Computed properties of Ni4V2Ge5 (Ibam)

This crystal was derived from Ti4V2Ge5 (Ibam) by replacing Ti by Ni.

Method
The DFT code relaxed the cell in r2SCAN, with the DFT code's soft PAW datasets, plane waves to 500 eV, Gaussian smearing of 0.1 eV. A copy was also relaxed with PBEsol and the machine-learned potential PET-OMat-S.

Computing times, on virtual CPUs of a shared Intel Xeon server
Method | k-points | One run
r2SCAN | 7×7×7 | 6.2 min on 4 CPUs
PBEsol | 7×7×7 | 3.4 min on 2 CPUs
r2SCAN+rVV10 | 7×7×7 | 2.2 min on 4 CPUs
PET-OMat-S | n/a | under 1 s on 1 CPU
One run is the wall time to compute the 22-atom cell from scratch, at fixed geometry with those k-points, plus any analysis of its bands, orbitals and charges, which differs between methods.

The properties listed below are for a state with no moment on Ni. The density of states is a broadened average over interpolated bands, and can be 20% or more from the value at the Fermi level itself.

Structure
The crystal is orthorhombic (Ibam). Its primitive cell in extended XYZ format, in Å:
22
Lattice="0 0 5.0503 6.9816 0 0 -3.4908 8.4965 2.5252" pbc="T T T"
Ni 1.129 3.081 2.525
Ni 2.361 5.416 5.05
Ni 4.62 5.416 2.525
Ni -1.129 3.081 5.05
Ni 1.639 7.399 2.525
Ni 1.852 1.097 5.05
Ni 5.13 1.097 2.525
Ni -1.639 7.399 5.05
V 0 5.294 3.788
V 3.491 3.202 3.788
V 3.491 3.202 1.263
V 0 5.294 6.313
Ge 0 0 3.788
Ge 0 0 1.263
Ge 4.32 1.146 5.05
Ge -0.829 7.35 2.525
Ge 0.829 7.35 5.05
Ge 2.662 1.146 2.525
Ge 4.704 5.152 5.05
Ge -1.213 3.345 2.525
Ge 1.213 3.345 5.05
Ge 2.278 5.152 2.525

Properties
Property | Method and value
Formation energy (eV/atom) | r2SCAN gives −0.145, PBEsol gives −0.237, PET-OMat-S gives −0.196
Volume per atom (Å³) | r2SCAN gives 13.62, PBEsol gives 13.40, PET-OMat-S gives 13.92
Density of states within 0.4 eV of E_F (states/eV per atom) | r2SCAN gives 0.64, PBEsol gives 0.70

It has no band gap in r2SCAN, and the states at the Fermi level are mainly V d and Ni d.

Stability
At 0 K, PET-OMat-S finds almost no stiffness against one strain.